Na4Cd4AsP3 (P-43m)

This crystal was modelled from NaCdAs (F-43m) by replacing 75% of the As by P in an ordered pattern.

Method
GPAW relaxed the cell in PBEsol, with GPAW's PBE PAW data sets, plane waves to 550 eV, Gaussian smearing of 0.02 eV. A copy was also relaxed with the hybrid HSE06 (VASP) and the machine-learned potential PET-MAD-S 1.6.

Computing times, on virtual CPUs of a shared Intel Xeon server
Method | k-points | One run
PBEsol (GPAW) | 4×4×4 | 76 s on 2 CPUs
mTASK (VASP) | 4×4×4 | not given
LC-ωPBE (VASP) | 2×2×2 | not given
HSE06 (VASP) | 3×3×3 | not given
PET-MAD-S 1.6 | n/a | under 1 s on 1 CPU
One run is the wall time to compute the 12-atom cell from scratch, at fixed geometry with those k-points, plus any analysis of its bands, orbitals and charges, which differs between methods. Semilocal runs correct the energies, forces and stresses of HSE06 (VASP) for a coarse k-mesh, and a single run's time leaves them out.

The formation energy's elemental references include orthorhombic P. The HSE06 k-mesh is coarse, which can put its gap about 0.1 eV off.

Structure
The crystal is cubic (P-43m). Its primitive cell in fractional coordinates:
a, b, c = 6.376, 6.376, 6.376 Å; α, β, γ = 90°, 90°, 90°
Na 0.998 0.002 0.002
Na 0.998 0.498 0.498
Na 0.502 0.002 0.498
Na 0.502 0.498 0.002
As 0.25 0.75 0.75
P 0.25 0.25 0.25
P 0.75 0.75 0.25
P 0.75 0.25 0.75
Cd 0.5027 0.4973 0.4973
Cd 0.5027 0.0027 0.0027
Cd 0.9973 0.4973 0.0027
Cd 0.9973 0.0027 0.4973

Properties
Property | PBEsol | HSE06 | PET-MAD-S 1.6
Band gap (eV) | 0.00 | 0.68 | n/a
Formation energy (eV/atom) | −0.293 | −0.369 | −0.445
Volume per atom (Å³) | 21.60 | 22.10 | 21.92
Bulk modulus (GPa) | 49 | n/a | 47

It has no band gap in PBEsol. LC-ωPBE typically makes a semiconductor's gap 4.5 eV too wide. The hybrid LC-ωPBE in the program VASP disagrees on the band gap, giving 5.17 eV. mTASK in the program VASP disagrees on the band gap, giving 1.27 eV.

Stability
At 0 K, PBEsol finds no imaginary vibration at the zone centre.